Relaxed structures from a DFT study of Si on O's site in In2O3 (Ia-3)

They can include metastable forms and reference structures, such as a clean host or a free molecule. Learned potentials proposed many of the starting structures, and made any amorphous part.

A periodic cell (In32O47Si, charge -2), relaxed in r2SCAN:
80
Lattice="0 0 -10.1568 0 10.1568 0 10.1568 0 0" pbc="T T T"
In 7.574 2.167 -10.118
In 2.533 2.906 -10.102
In 10.138 5.138 -10.121
In 10.153 10.118 -10.117
O 3.705 1.359 -9.188
O 6.489 3.742 -9.184
O 1.433 6.425 -9.18
O 8.707 8.797 -9.172
O 4.119 8.717 -8.859
O 9.157 1.429 -8.831
O 0.923 3.692 -8.826
O 6.045 6.49 -8.827
O 6.382 0.943 -8.74
O 3.751 4.126 -8.729
O 8.796 6.075 -8.719
O 1.345 9.108 -8.736
In 5.103 2.548 -7.967
In 0.004 7.608 -7.948
In 2.904 10.136 -7.674
In 7.93 0.003 -7.649
In 2.198 5.111 -7.648
In 7.29 5.063 -7.614
In 0.016 2.517 -7.302
In 5.08 7.62 -7.297
O 1.331 0.936 -6.745
O 4.176 1.414 -6.452
O 8.851 4.107 -6.532
O 3.766 6.053 -6.53
O 6.421 9.157 -6.519
O 6.074 3.653 -6.418
O 0.966 6.509 -6.42
O 9.144 8.696 -6.444
O 8.634 1.343 -6.174
O 1.495 3.795 -6.168
O 6.52 6.413 -6.069
O 3.673 8.817 -6.083
In 2.691 2.254 -5.198
In 10.13 10.052 -5.183
In 7.673 2.875 -5.066
In 0.04 5.023 -5.076
In 5.12 5.1 -5.08
In 2.562 7.239 -5.105
In 7.611 7.938 -5.063
In 5.13 10.14 -5.085
O 1.409 8.669 -4.17
O 6.604 1.325 -4.109
O 3.745 3.78 -4.147
O 8.762 6.432 -4.148
Si 0.835 1.671 -3.808
O 9.078 3.791 -3.733
O 1.356 5.966 -3.655
O 4.115 6.505 -3.747
O 6.047 8.699 -3.742
O 3.942 0.921 -3.643
O 6.398 4.12 -3.638
O 8.773 9.102 -3.63
In 5.113 2.53 -2.902
In 0.024 7.594 -2.903
In 2.881 5.021 -2.559
In 7.937 5.133 -2.57
In 2.203 0.018 -2.543
In 7.304 10.151 -2.543
In 5.05 7.626 -2.211
In 10.068 2.627 -1.885
O 6.403 6.06 -1.432
O 3.71 9.177 -1.434
O 8.733 0.907 -1.291
O 6.04 1.432 -1.341
O 4.107 3.637 -1.347
O 1.364 4.215 -1.3
O 9.158 6.519 -1.342
O 0.949 8.673 -1.318
O 3.654 6.408 -0.985
O 6.473 8.814 -0.976
O 8.651 3.795 -0.876
O 1.396 1.344 -0.683
In 5.053 0.013 -0.043
In 5.072 5.074 -0.023
In 7.595 7.288 -0.009
In 2.523 7.944 -0.032

A periodic cell (In32O47Si), relaxed in r2SCAN:
80
Lattice="0 0 -10.1568 0 10.1568 0 10.1568 0 0" pbc="T T T"
In 2.656 2.884 -10.061
In 0.003 5.141 -10.053
In 0.031 10.086 -10.146
O 3.736 1.323 -9.187
O 6.569 3.727 -9.236
O 1.452 6.473 -9.171
O 8.762 8.794 -9.177
O 9.252 1.419 -8.908
O 6.468 0.943 -8.794
O 6.073 6.501 -8.843
O 4.151 8.721 -8.835
O 3.836 4.125 -8.731
O 8.845 6.089 -8.694
O 1.371 9.168 -8.722
O 1.066 3.697 -8.594
In 5.177 2.517 -8.036
In 0.033 7.646 -7.926
In 7.272 5.096 -7.657
In 2.331 5.212 -7.729
In 2.927 10.127 -7.659
In 7.94 10.095 -7.678
In 10.086 2.491 -7.318
In 5.107 7.609 -7.293
O 1.463 1.072 -6.595
O 8.807 4.113 -6.574
O 4.303 1.342 -6.49
O 5.969 3.717 -6.481
O 3.758 6.073 -6.486
O 6.434 9.143 -6.518
O 1.011 6.413 -6.433
O 9.235 8.735 -6.377
O 8.546 1.355 -6.252
O 6.535 6.408 -6.057
O 3.634 8.801 -6.059
In 2.838 2.229 -5.321
O 0.984 3.336 -5.284
In 7.395 2.816 -5.243
In 10.001 5.213 -5.169
In 10.102 0.05 -5.073
In 7.613 7.946 -5.075
In 5.074 10.062 -5.067
In 5.103 5.142 -5.048
In 2.527 7.29 -5.047
O 3.667 3.764 -4.168
O 6.424 1.297 -4.121
Si 0.15 2.431 -4.126
O 8.661 6.354 -4.059
O 1.414 8.88 -4.082
O 8.979 3.451 -3.957
O 3.574 0.998 -3.721
O 6.4 4.093 -3.663
O 1.276 6.031 -3.66
O 4.072 6.515 -3.724
O 6.044 8.702 -3.743
O 8.792 9.109 -3.635
In 5.06 2.53 -2.884
In 10.142 7.602 -2.85
In 7.934 5.017 -2.511
In 2.853 5.075 -2.529
In 2.275 10.054 -2.491
In 7.307 10.153 -2.545
In 5.117 7.583 -2.2
In 0.208 2.564 -1.766
O 8.872 0.928 -1.398
O 6.072 1.413 -1.375
O 4.122 3.638 -1.364
O 6.44 6.034 -1.44
O 3.817 9.156 -1.437
O 9.191 6.475 -1.325
O 1.011 8.688 -1.328
O 1.46 4.222 -1.125
O 8.792 3.753 -0.95
O 3.685 6.403 -0.967
O 6.555 8.806 -0.987
O 1.595 1.236 -0.887
In 7.646 2.161 -0.039
In 5.128 5.068 -0.045
In 7.639 7.277 -0.009
In 2.598 7.946 -0.001
In 5.134 10.129 -0.024

A periodic cell (In32O47Si, charge +2), relaxed in r2SCAN:
80
Lattice="0 0 -10.1568 0 10.1568 0 10.1568 0 0" pbc="T T T"
In 5.076 5.114 -10.155
In 7.64 2.206 -10.138
In 10.129 5.077 -10.143
In 7.622 7.266 -10.14
In 2.522 7.923 -10.127
In 5.147 10.127 -10.113
In 10.075 10.122 -10.143
O 3.702 1.397 -9.307
O 6.53 3.769 -9.214
O 1.375 6.455 -9.166
O 8.709 8.805 -9.138
O 9.214 1.423 -8.786
O 0.959 3.671 -8.813
O 6.049 6.508 -8.846
O 4.092 8.733 -8.765
O 6.459 0.975 -8.715
O 3.733 4.13 -8.722
O 8.82 6.062 -8.702
O 1.309 9.229 -8.734
In 5.136 2.582 -8.051
In 2.882 0.103 -7.883
In 10.114 7.654 -7.872
In 2.182 5.124 -7.681
In 8 0 -7.588
In 7.257 5.107 -7.642
In 10.008 2.674 -7.324
In 5.121 7.576 -7.329
O 4.183 1.341 -6.551
O 6.399 9.139 -6.564
O 8.763 4.184 -6.49
O 3.761 6.076 -6.527
O 5.98 3.671 -6.418
O 0.951 6.461 -6.399
O 9.219 8.857 -6.294
O 1.551 0.686 -6.095
O 8.675 1.447 -6.071
O 1.347 3.7 -6.093
O 6.521 6.44 -6.057
O 3.399 8.899 -5.948
In 2.853 2.52 -5.403
In 5.307 0.084 -5.18
In 7.565 2.978 -5.091
In 5.143 5.143 -5.059
In 10.096 5.091 -5.059
In 2.521 7.006 -5.064
In 7.65 7.952 -5.078
Si 2.391 9.857 -5.086
In 9.796 0.439 -4.577
O 3.292 0.661 -4.066
O 8.717 6.41 -4.081
O 1.524 8.86 -4.142
O 6.456 1.419 -4.045
O 3.742 3.708 -4.022
O 9.182 3.651 -3.756
O 5.99 8.78 -3.776
O 6.46 4.19 -3.65
O 4.088 6.474 -3.724
O 1.292 6.064 -3.603
O 8.731 9.09 -3.518
In 5.228 2.714 -2.75
In 10.091 7.578 -2.822
In 2.848 5.09 -2.474
In 7.981 5.088 -2.491
In 7.204 10.133 -2.467
In 2.191 0.049 -2.245
In 10.111 2.491 -2.239
In 5.083 7.61 -2.204
O 8.762 0.935 -1.381
O 1.301 4.088 -1.445
O 6.411 6.053 -1.432
O 3.765 9.212 -1.386
O 6.025 1.429 -1.311
O 4.094 3.696 -1.307
O 9.175 6.493 -1.293
O 0.955 8.715 -1.347
O 8.743 3.711 -0.984
O 3.643 6.446 -0.966
O 6.485 8.786 -0.952
O 1.35 1.378 -0.904
In 2.514 2.942 -0.005

A periodic cell (In32O47Si, charge +4), relaxed in r2SCAN:
80
Lattice="0 0 -10.1568 0 10.1568 0 10.1568 0 0" pbc="T T T"
In 7.618 2.223 -10.144
In 5.072 5.127 -10.146
In 10.125 5.113 -10.132
In 7.606 7.281 -10.134
In 2.524 7.936 -10.113
In 5.132 10.145 -10.121
In 10.067 10.136 -10.146
O 3.679 1.404 -9.285
O 6.513 3.777 -9.201
O 1.377 6.474 -9.148
O 8.709 8.814 -9.139
O 9.191 1.437 -8.802
O 0.949 3.689 -8.82
O 6.038 6.521 -8.832
O 6.424 0.992 -8.721
O 3.724 4.138 -8.72
O 8.811 6.079 -8.69
O 4.089 8.75 -8.747
O 1.3 9.253 -8.724
In 5.12 2.598 -8.03
In 2.879 0.105 -7.86
In 10.111 7.659 -7.876
In 2.177 5.13 -7.679
In 7.958 0.001 -7.631
In 7.247 5.118 -7.638
In 9.973 2.712 -7.358
In 5.103 7.587 -7.314
O 6.38 9.156 -6.556
O 4.132 1.386 -6.517
O 8.756 4.199 -6.477
O 3.75 6.074 -6.519
O 5.99 3.674 -6.406
O 0.946 6.467 -6.391
O 9.168 8.844 -6.305
O 8.666 1.453 -6.104
O 1.351 3.688 -6.111
O 6.497 6.448 -6.055
O 1.552 0.646 -6.047
O 3.443 8.897 -5.912
In 2.774 2.487 -5.314
In 5.303 0.103 -5.176
In 7.577 2.973 -5.079
In 5.14 5.137 -5.06
In 10.099 5.092 -5.051
In 2.523 7.006 -5.055
In 7.607 7.932 -5.053
Si 2.433 9.835 -5.053
In 9.783 0.234 -4.813
O 6.439 1.435 -4.053
O 8.719 6.412 -4.073
O 1.51 8.864 -4.144
O 3.3 0.655 -4.031
O 3.746 3.709 -4.028
O 9.217 3.615 -3.757
O 5.996 8.799 -3.766
O 6.474 4.198 -3.651
O 4.098 6.469 -3.718
O 1.299 6.059 -3.599
O 8.749 9.106 -3.52
In 5.242 2.737 -2.75
In 10.097 7.574 -2.806
In 2.856 5.107 -2.459
In 7.974 5.109 -2.483
In 7.214 10.152 -2.469
In 2.18 0.027 -2.239
In 10.101 2.553 -2.181
In 5.076 7.628 -2.197
O 8.78 0.967 -1.407
O 1.31 4.126 -1.414
O 6.398 6.069 -1.428
O 3.758 9.221 -1.367
O 6.023 1.444 -1.321
O 4.098 3.705 -1.31
O 9.162 6.511 -1.283
O 0.95 8.712 -1.332
O 8.726 3.746 -0.967
O 3.643 6.46 -0.954
O 6.483 8.809 -0.951
O 1.349 1.4 -0.942
In 2.515 2.957 0.001

A periodic cell (In32O47Si, charge -1, atomic moments summing to 0.6 μB), relaxed in r2SCAN:
80
Lattice="0 0 -10.1568 0 10.1568 0 10.1568 0 0" pbc="T T T"
In 2.647 2.887 -10.058
In 10.152 5.139 -10.058
In 0.032 10.084 -10.139
O 3.732 1.326 -9.177
O 6.544 3.725 -9.224
O 1.446 6.476 -9.188
O 8.753 8.793 -9.182
O 9.248 1.424 -8.908
O 6.447 0.942 -8.779
O 6.06 6.503 -8.85
O 4.142 8.723 -8.838
O 3.828 4.127 -8.728
O 8.835 6.097 -8.699
O 1.373 9.157 -8.725
O 1.064 3.706 -8.598
In 5.153 2.513 -8.001
In 0.028 7.649 -7.929
In 7.263 5.099 -7.662
In 2.323 5.216 -7.738
In 7.945 10.102 -7.687
In 2.923 10.13 -7.649
In 10.095 2.491 -7.315
In 5.101 7.61 -7.295
O 1.424 1.04 -6.626
O 8.809 4.126 -6.605
O 4.248 1.368 -6.451
O 5.983 3.711 -6.474
O 3.754 6.066 -6.491
O 6.441 9.14 -6.533
O 1.017 6.418 -6.447
O 9.231 8.741 -6.383
O 8.537 1.364 -6.279
O 6.523 6.405 -6.058
O 3.656 8.804 -6.057
O 0.961 3.342 -5.326
In 7.445 2.839 -5.238
In 10.007 5.221 -5.181
In 10.099 0.063 -5.06
In 2.744 2.077 -5.146
In 5.087 5.113 -5.056
In 2.534 7.289 -5.051
In 7.623 7.946 -5.083
In 5.132 10.082 -5.083
O 3.662 3.727 -4.168
O 6.514 1.302 -4.123
Si 0.146 2.439 -4.118
O 8.674 6.386 -4.068
O 1.41 8.843 -4.105
O 9.012 3.573 -3.974
O 6.402 4.098 -3.665
O 1.285 6.014 -3.665
O 4.075 6.498 -3.731
O 6.064 8.691 -3.749
O 3.797 0.924 -3.649
O 8.802 9.111 -3.632
In 5.106 2.531 -2.884
In 0.003 7.606 -2.859
In 2.854 5.047 -2.545
In 7.947 5.031 -2.524
In 2.26 10.124 -2.532
In 7.32 10.15 -2.543
In 5.1 7.592 -2.212
In 0.176 2.55 -1.761
O 6.436 6.037 -1.45
O 8.851 0.907 -1.363
O 6.082 1.413 -1.363
O 4.126 3.629 -1.363
O 3.786 9.162 -1.442
O 9.196 6.486 -1.329
O 1.008 8.709 -1.341
O 1.454 4.216 -1.133
O 3.677 6.397 -0.98
O 6.535 8.806 -0.99
O 8.771 3.761 -0.93
O 1.569 1.257 -0.831
In 5.122 5.064 -0.053
In 7.634 2.164 -0.019
In 7.631 7.278 -0.021
In 2.588 7.955 -0.025
In 5.116 10.134 -0.033

A periodic cell (In32O47Si, charge +1, atomic moments summing to 0.7 μB), relaxed in r2SCAN:
80
Lattice="0 0 -10.1568 0 10.1568 0 10.1568 0 0" pbc="T T T"
In 7.636 2.207 -10.135
In 10.126 5.076 -10.148
In 7.62 7.269 -10.14
In 2.522 7.929 -10.129
In 5.149 10.129 -10.113
In 10.071 10.116 -10.141
O 3.715 1.405 -9.325
O 6.525 3.773 -9.213
O 1.377 6.452 -9.172
O 8.699 8.804 -9.133
O 9.211 1.421 -8.787
O 0.961 3.676 -8.819
O 6.041 6.514 -8.842
O 4.088 8.742 -8.763
O 6.458 0.975 -8.708
O 3.735 4.135 -8.727
O 8.815 6.064 -8.704
O 1.303 9.218 -8.74
In 5.133 2.583 -8.05
In 2.863 0.124 -7.89
In 10.112 7.655 -7.872
In 2.181 5.12 -7.682
In 8.004 0.004 -7.582
In 7.255 5.109 -7.64
In 10.022 2.664 -7.325
In 5.11 7.585 -7.322
O 4.186 1.338 -6.567
O 6.403 9.136 -6.565
O 8.764 4.182 -6.497
O 3.763 6.068 -6.529
O 5.989 3.673 -6.419
O 0.95 6.459 -6.403
O 9.215 8.852 -6.296
O 1.535 0.658 -6.076
O 8.684 1.445 -6.07
O 1.345 3.712 -6.095
O 6.515 6.442 -6.054
O 3.41 8.886 -5.951
In 2.845 2.505 -5.398
In 5.311 0.088 -5.177
In 7.574 2.976 -5.086
In 5.141 5.138 -5.058
In 10.092 5.096 -5.065
In 2.521 6.998 -5.065
In 7.655 7.958 -5.08
Si 2.393 9.834 -5.079
In 9.806 0.474 -4.546
O 3.321 0.64 -4.08
O 8.715 6.419 -4.083
O 1.54 8.822 -4.137
O 6.484 1.413 -4.046
O 3.729 3.729 -4.03
O 9.176 3.679 -3.757
O 6.007 8.772 -3.775
O 4.093 6.475 -3.721
O 6.45 4.185 -3.647
O 1.29 6.054 -3.602
O 8.748 9.092 -3.519
In 5.206 2.693 -2.762
In 10.102 7.583 -2.825
In 2.848 5.087 -2.477
In 7.974 5.092 -2.495
In 7.214 10.136 -2.47
In 2.199 0.077 -2.244
In 10.096 2.482 -2.245
In 5.079 7.618 -2.206
O 1.298 4.082 -1.452
O 8.755 0.925 -1.362
O 6.408 6.06 -1.431
O 3.763 9.209 -1.377
O 6.026 1.427 -1.309
O 4.094 3.702 -1.308
O 9.175 6.5 -1.296
O 0.962 8.719 -1.349
O 8.737 3.713 -0.986
O 3.641 6.448 -0.967
O 6.484 8.787 -0.954
O 1.334 1.381 -0.875
In 2.513 2.942 -0.009
In 5.076 5.115 -0.001

A periodic cell (In32O47Si, charge +3, atomic moments summing to 0.7 μB), relaxed in r2SCAN:
80
Lattice="0 0 -10.1568 0 10.1568 0 10.1568 0 0" pbc="T T T"
In 5.07 5.125 -10.151
In 7.622 2.221 -10.142
In 10.123 5.101 -10.138
In 7.609 7.279 -10.134
In 2.518 7.935 -10.12
In 5.134 10.14 -10.115
In 10.063 10.13 -10.144
O 3.688 1.407 -9.293
O 6.517 3.78 -9.208
O 1.371 6.471 -9.157
O 8.703 8.813 -9.129
O 9.197 1.436 -8.797
O 0.951 3.688 -8.816
O 6.035 6.521 -8.836
O 4.084 8.747 -8.754
O 6.437 0.989 -8.716
O 3.724 4.139 -8.721
O 8.81 6.077 -8.693
O 1.299 9.245 -8.725
In 5.123 2.595 -8.04
In 2.874 0.111 -7.872
In 10.11 7.663 -7.871
In 2.175 5.132 -7.681
In 7.979 0.012 -7.606
In 7.244 5.121 -7.639
In 9.973 2.711 -7.349
In 5.107 7.588 -7.318
O 6.398 9.15 -6.559
O 4.149 1.371 -6.53
O 8.751 4.206 -6.48
O 3.753 6.071 -6.522
O 5.982 3.678 -6.413
O 0.944 6.468 -6.393
O 9.209 8.876 -6.28
O 1.558 0.649 -6.068
O 8.667 1.464 -6.091
O 1.342 3.693 -6.105
O 6.503 6.452 -6.052
O 3.441 8.891 -5.928
In 2.79 2.494 -5.34
In 5.314 0.104 -5.184
In 7.57 2.985 -5.083
In 5.14 5.142 -5.057
In 10.094 5.093 -5.053
In 2.52 6.994 -5.055
In 7.629 7.946 -5.061
Si 2.428 9.837 -5.063
In 9.793 0.334 -4.704
O 8.717 6.412 -4.077
O 1.538 8.843 -4.136
O 3.308 0.655 -4.044
O 6.452 1.433 -4.046
O 3.74 3.708 -4.026
O 9.195 3.636 -3.752
O 5.987 8.797 -3.771
O 4.092 6.472 -3.716
O 6.463 4.199 -3.649
O 1.29 6.055 -3.598
O 8.737 9.095 -3.513
In 10.091 7.575 -2.811
In 5.234 2.729 -2.748
In 2.85 5.099 -2.464
In 7.975 5.101 -2.485
In 7.207 10.145 -2.466
In 2.167 0.048 -2.24
In 10.102 2.516 -2.212
In 5.075 7.625 -2.197
O 8.765 0.955 -1.395
O 1.301 4.106 -1.431
O 6.402 6.066 -1.427
O 3.749 9.225 -1.377
O 6.018 1.438 -1.315
O 4.093 3.702 -1.308
O 9.163 6.506 -1.285
O 0.944 8.716 -1.336
O 8.734 3.731 -0.974
O 3.639 6.458 -0.959
O 1.339 1.392 -0.906
O 6.478 8.801 -0.949
In 2.51 2.953 -0.002

A periodic cell (In32O47Si, charge +6), relaxed in r2SCAN:
80
Lattice="0 0 -10.1568 0 10.1568 0 10.1568 0 0" pbc="T T T"
In 2.495 8.041 -10.153
In 2.507 2.853 -10.089
In 5.036 5.094 -10.099
In 10.07 5.07 -10.121
In 7.531 7.287 -10.09
In 10.097 10.119 -10.133
O 1.286 6.525 -9.291
O 3.633 1.312 -9.216
O 6.538 3.723 -9.214
O 8.69 8.792 -9.172
O 6.465 0.872 -8.853
O 9.181 1.444 -8.829
O 5.997 6.468 -8.755
O 4.053 8.728 -8.813
O 8.773 5.984 -8.659
O 1.276 9.25 -8.651
O 0.975 3.719 -8.636
O 3.726 4.043 -8.504
In 5.218 2.383 -8.18
In 10.077 7.639 -7.963
In 2.197 5.369 -7.869
In 2.846 0.021 -7.617
In 7.236 5.064 -7.58
In 7.897 10.082 -7.65
In 10.071 2.499 -7.267
In 5.038 7.63 -7.275
O 4.101 1.539 -6.522
O 1 6.467 -6.47
O 6.326 9.213 -6.5
O 5.929 3.668 -6.441
O 3.702 5.858 -6.365
O 9.078 8.641 -6.4
O 8.845 4.024 -6.259
O 1.325 0.96 -6.216
O 8.646 1.273 -6.07
In 3.726 3.623 -6.11
O 3.576 8.8 -6.066
O 6.509 6.447 -6.026
O 1.633 3.389 -5.525
In 7.392 2.716 -5.22
In 4.929 0.02 -5.128
In 0.002 5.211 -5.135
In 2.503 7.292 -5.031
In 7.514 7.999 -5.032
In 9.934 9.997 -5.049
Si 1.77 1.855 -4.869
In 5.405 5.424 -4.645
O 6.234 1.346 -4.11
O 8.696 6.324 -4.064
O 1.314 8.839 -4.08
O 3.054 1.251 -4.01
O 3.976 3.934 -4.037
O 0.484 1.643 -3.849
O 1.287 6.006 -3.65
O 5.907 8.776 -3.745
O 6.738 4.027 -3.643
O 4.021 6.623 -3.635
O 8.693 9.105 -3.588
In 5.099 2.649 -2.796
In 10.098 7.593 -2.807
In 2.117 10.096 -2.516
In 7.17 10.143 -2.524
In 2.838 5.121 -2.449
In 7.908 5.219 -2.404
In 5.011 7.68 -2.112
In 0.018 2.476 -1.987
O 3.693 9.26 -1.479
O 8.775 0.939 -1.433
O 5.985 1.433 -1.361
O 6.303 6.055 -1.413
O 4.048 3.679 -1.254
O 1.297 4.093 -1.337
O 9.121 6.536 -1.25
O 0.918 8.734 -1.316
O 8.718 3.73 -1.125
O 1.434 1.295 -0.983
O 6.458 8.809 -0.953
O 3.591 6.436 -0.872
In 7.613 2.17 -0.063
In 5.031 10.118 -0.029

A periodic cell (In32O47Si, charge +5, atomic moments summing to 0.7 μB), relaxed in r2SCAN:
80
Lattice="0 0 -10.1568 0 10.1568 0 10.1568 0 0" pbc="T T T"
In 2.495 8.041 -10.154
In 2.502 2.857 -10.092
In 5.036 5.094 -10.1
In 10.071 5.072 -10.116
In 7.534 7.289 -10.091
In 10.098 10.128 -10.137
O 1.291 6.527 -9.285
O 3.631 1.313 -9.222
O 6.534 3.722 -9.212
O 8.692 8.796 -9.172
O 6.463 0.872 -8.853
O 9.179 1.441 -8.827
O 6 6.47 -8.758
O 4.056 8.729 -8.818
O 8.772 5.992 -8.662
O 1.275 9.25 -8.653
O 0.974 3.717 -8.637
O 3.729 4.047 -8.515
In 5.216 2.385 -8.176
In 10.077 7.635 -7.958
In 2.19 5.361 -7.86
In 2.849 0.02 -7.622
In 7.239 5.059 -7.58
In 7.897 10.085 -7.647
In 10.068 2.501 -7.266
In 5.033 7.624 -7.274
O 4.102 1.53 -6.527
O 0.987 6.451 -6.459
O 6.325 9.21 -6.502
O 5.924 3.667 -6.43
O 3.701 5.866 -6.368
O 9.076 8.638 -6.401
O 8.832 4.026 -6.284
O 1.335 0.949 -6.223
O 8.652 1.268 -6.066
In 3.724 3.622 -6.105
O 3.573 8.798 -6.069
O 6.508 6.446 -6.033
O 1.63 3.376 -5.516
In 7.404 2.724 -5.208
In 4.93 0.02 -5.129
In 10.154 5.181 -5.107
In 9.935 9.991 -5.051
In 2.498 7.289 -5.033
In 7.513 7.994 -5.03
Si 1.786 1.838 -4.876
In 5.407 5.424 -4.643
O 6.236 1.346 -4.11
O 8.688 6.334 -4.063
O 1.316 8.838 -4.082
O 3.075 1.241 -4.018
O 3.965 3.938 -4.033
O 0.515 1.596 -3.843
O 5.907 8.779 -3.745
O 6.723 4.027 -3.631
O 1.29 6.019 -3.638
O 4.022 6.629 -3.638
O 8.693 9.107 -3.586
In 5.094 2.648 -2.8
In 10.099 7.594 -2.808
In 2.11 10.104 -2.517
In 7.173 10.151 -2.529
In 2.837 5.124 -2.45
In 7.916 5.213 -2.405
In 5.015 7.68 -2.115
In 0.008 2.5 -2.019
O 3.691 9.263 -1.483
O 8.776 0.949 -1.439
O 5.984 1.435 -1.359
O 6.309 6.056 -1.411
O 4.047 3.679 -1.255
O 1.296 4.104 -1.333
O 0.918 8.738 -1.315
O 9.124 6.54 -1.249
O 8.713 3.736 -1.1
O 1.421 1.311 -0.994
O 6.461 8.813 -0.956
O 3.596 6.442 -0.875
In 7.615 2.173 -0.06
In 5.031 10.12 -0.033

A periodic cell (In32O47Si, charge +6), relaxed in r2SCAN:
80
Lattice="0 0 -10.1568 0 10.1568 0 10.1568 0 0" pbc="T T T"
In 2.53 2.819 -10.066
In 10.131 5.045 -10.131
In 5.117 5.107 -10.132
In 5.081 10.117 -10.14
O 6.598 3.745 -9.261
O 1.363 6.454 -9.26
O 8.718 8.771 -9.21
O 3.669 1.31 -8.973
O 9.188 1.373 -8.859
O 6.487 0.88 -8.812
O 6.06 6.457 -8.779
O 4.084 8.678 -8.84
O 1.012 3.662 -8.7
O 8.803 5.99 -8.711
O 1.281 9.165 -8.739
O 3.791 4.039 -8.416
In 5.304 2.464 -8.226
In 10.096 7.571 -7.985
In 2.149 5.253 -7.782
In 2.809 10.015 -7.655
In 7.975 10.075 -7.661
In 7.286 5.038 -7.596
In 10.023 2.527 -7.362
In 5.079 7.57 -7.291
O 1.293 0.955 -6.482
O 5.993 3.437 -6.459
O 8.829 4.051 -6.458
O 6.402 9.161 -6.536
O 3.729 5.948 -6.376
O 0.966 6.388 -6.43
O 9.175 8.666 -6.438
O 3.644 8.845 -6.062
O 8.739 1.27 -6.037
In 3.94 3.805 -6.035
O 6.511 6.39 -6.019
O 1.719 3.437 -5.797
O 3.658 1.602 -5.602
Si 2.054 1.885 -5.329
In 2.491 7.261 -5.06
In 7.658 7.95 -5.082
In 10.066 10.033 -5.091
In 5.132 10.072 -5.118
In 7.646 2.786 -5.046
In 0.009 5.029 -5.035
In 5.481 5.598 -4.426
O 6.28 1.347 -4.081
O 8.723 6.369 -4.106
O 1.402 8.846 -4.124
O 1.415 1.467 -3.883
O 3.972 3.981 -3.943
O 9.314 3.524 -3.764
O 6.039 8.698 -3.752
O 6.647 4.084 -3.62
O 1.334 6.02 -3.646
O 3.998 6.727 -3.599
O 8.802 9.164 -3.641
In 10.123 7.566 -2.866
In 5.233 2.732 -2.733
In 8.109 5.056 -2.465
In 2.094 10.056 -2.494
In 7.256 10.135 -2.532
In 2.845 5.134 -2.424
In 0.102 2.548 -2.186
In 5.078 7.702 -2.074
O 8.872 0.956 -1.528
O 6.398 6.019 -1.513
O 3.74 9.328 -1.493
O 6.044 1.42 -1.327
O 1.385 4.085 -1.324
O 9.2 6.49 -1.301
O 0.95 8.681 -1.346
O 4.104 3.642 -1.177
O 1.452 1.306 -1.007
O 8.812 3.696 -0.976
O 3.675 6.444 -0.883
O 6.509 8.82 -0.943
In 7.7 2.157 -0.084
In 7.613 7.236 -0.005
In 2.506 7.972 -0.019
In 10.107 10.098 -0.042

A periodic cell (In32O47Si, charge +5, atomic moments summing to 0.7 μB), relaxed in r2SCAN:
80
Lattice="0 0 -10.1568 0 10.1568 0 10.1568 0 0" pbc="T T T"
In 0.017 0.023 -10.071
O 3.695 1.357 -9.336
O 6.514 3.76 -9.203
O 1.409 6.482 -9.188
O 8.736 8.817 -9.212
O 0.961 3.699 -8.872
O 4.12 8.7 -8.879
O 9.175 1.47 -8.773
O 3.722 4.117 -8.772
O 8.783 5.953 -8.787
O 6.033 6.526 -8.83
O 6.393 0.981 -8.75
O 1.187 9.433 -8.201
In 10.025 7.509 -8.109
In 5.064 2.574 -8.037
In 3.093 0.036 -7.827
In 2.244 5.132 -7.682
In 7.89 10.115 -7.676
In 7.218 5.113 -7.642
In 10.003 2.754 -7.365
In 5.068 7.601 -7.303
O 3.951 1.454 -6.512
O 5.967 3.687 -6.478
O 3.766 6.052 -6.504
O 9.121 8.663 -6.489
O 6.296 9.214 -6.529
O 1.013 6.745 -6.394
O 8.75 4.188 -6.347
O 8.587 1.363 -6.107
O 1.36 3.762 -6.13
O 6.533 6.449 -6.057
O 3.372 8.894 -6.041
In 0.974 9.101 -5.962
O 0.873 0.972 -5.353
In 2.609 2.359 -5.152
In 0.016 5.268 -5.194
In 4.969 -0.001 -5.081
In 7.404 2.924 -5.147
In 5.162 5.116 -5.08
In 7.602 8.024 -5.132
In 2.732 7.102 -4.949
Si 9.483 1.031 -4.754
O 6.342 1.377 -4.176
O 3.725 3.789 -4.14
O 8.801 6.544 -4.059
O 1.517 8.66 -3.954
O 8.983 9.859 -3.956
O 9.361 2.454 -3.936
O 6.149 8.788 -3.764
O 3.53 1.038 -3.704
O 6.55 4.146 -3.655
O 1.368 5.923 -3.676
O 4.242 6.46 -3.689
In 5.055 2.556 -2.877
In 0.154 7.537 -2.771
In 7.287 0.099 -2.572
In 2.925 5.032 -2.514
In 7.893 5.245 -2.505
In 2.278 10.052 -2.476
In 5.157 7.644 -2.209
In 10.093 2.525 -1.991
O 1.311 4.086 -1.459
O 6.069 1.464 -1.391
O 4.115 3.646 -1.352
O 6.397 6.098 -1.392
O 3.82 9.149 -1.443
O 8.806 0.935 -1.316
O 9.191 6.56 -1.321
O 1.028 8.726 -1.182
O 1.434 1.31 -1.1
O 8.67 3.801 -1.11
O 3.671 6.381 -1.01
O 6.576 8.864 -1.034
In 5.157 0.007 -0.082
In 10.155 5.091 -0.06
In 7.581 2.229 -0.014
In 2.546 2.898 -0.049
In 5.082 5.08 -0.013
In 7.57 7.312 0
In 2.639 7.873 -0.029
